Relaxed structures: RuCu2Al6

Biaxial strain was applied to RuCu2Al6 in the (001) plane. Positive strain is tensile. The atoms and the rest of the lattice relaxed, so that the only stress is the imposed one.

RuCu2Al6 (I4/mmm), -1.5% biaxial strain in the (001) plane, relaxed in PBEsol (VASP):
{"group": "I4/mmm", "cell": {"a": 3.998, "c": 17.84}, "sites": [["Al", "4d", 0, 0.5, 0.25], ["Al", "8g", 0, 0.5, 0.0839], ["Cu", "4e", 0, 0, 0.3308], ["Ru", "2a", 0, 0, 0]]}

RuCu2Al6 (I4/mmm), +1.5% biaxial strain in the (001) plane, relaxed in PBEsol (VASP):
{"group": "I4/mmm", "cell": {"a": 4.12, "c": 17.298}, "sites": [["Al", "4d", 0, 0.5, 0.25], ["Al", "8g", 0, 0.5, 0.0835], ["Cu", "4e", 0, 0, 0.3306], ["Ru", "2a", 0, 0, 0]]}

RuCu2Al6 (I4/mmm), +3% biaxial strain in the (001) plane, relaxed in PBEsol (VASP):
{"group": "I4/mmm", "cell": {"a": 4.181, "c": 17.088}, "sites": [["Al", "4d", 0, 0.5, 0.25], ["Al", "8g", 0, 0.5, 0.0831], ["Cu", "4e", 0, 0, 0.3304], ["Ru", "2a", 0, 0, 0]]}

RuCu2Al6 (I4/mmm), +3% biaxial strain in the (001) plane, other dimensions held, relaxed in PBEsol (VASP):
{"group": "I4/mmm", "cell": {"a": 4.181, "c": 17.556}, "sites": [["Al", "4d", 0, 0.5, 0.25], ["Al", "8g", 0, 0.5, 0.0825], ["Cu", "4e", 0, 0, 0.3305], ["Ru", "2a", 0, 0, 0]]}
